Computed properties of ScHfMn4 (F-43m)

ScHfMn4 was modelled from ScZrCo4 (F-43m; itself made from ScIr2 by substitution) by replacing Zr by Hf, then replacing Co by Mn.

Method
GPAW relaxed the cell in PBEsol, with GPAW's PBE PAW data sets, plane waves to 650 eV, Gaussian smearing of 0.1 eV. A copy was also relaxed with the machine-learned potential PET-OMat-S.

Computing times, on virtual CPUs of a shared server
Method | k-points | One run
PBEsol (GPAW) | 9×9×9 | 2.5 min on 4 CPUs
PET-OMat-S | n/a | under 1 s on 1 CPU
One run is the wall time to compute the 6-atom cell from scratch, at fixed geometry with those k-points, plus any analysis of its bands, orbitals and charges, which differs between methods.

The density of states is a broadened average over interpolated bands, and can be 20% or more from the value at the Fermi level itself. The formation energy's elemental references include antiferromagnetic fcc Mn. Bulk ScHfMn4 was computed with parallel spins. At its relaxed geometry under PBEsol, one antiparallel start ends within 15 meV per magnetic atom, so the true order is left open.

Structure
{"space_group": "F-43m (No. 216)", "abc_angstrom": [6.874, 6.874, 6.874], "angles": [90, 90, 90], "sites": [["Sc", "4d", 0.25, 0.25, 0.75], ["Mn", "16e", 0.125, 0.125, 0.375], ["Hf", "4a", 0, 0, 0]]}

Stability
At 0 K, PET-OMat-S finds no imaginary vibration in a supercell of 48 atoms.

Properties
Formation energy (eV/atom): PBEsol gives −0.242, PET-OMat-S gives −0.231
Spin moment per atom (μB): PBEsol gives 0.30
Volume per atom (Å³): PBEsol gives 13.53, PET-OMat-S gives 13.99
Bulk modulus (GPa): PET-OMat-S gives 133
Density of states at E_F (states/eV per atom): PBEsol gives 1.22

It has no band gap in PBEsol, and the states at the Fermi level are mainly Mn d.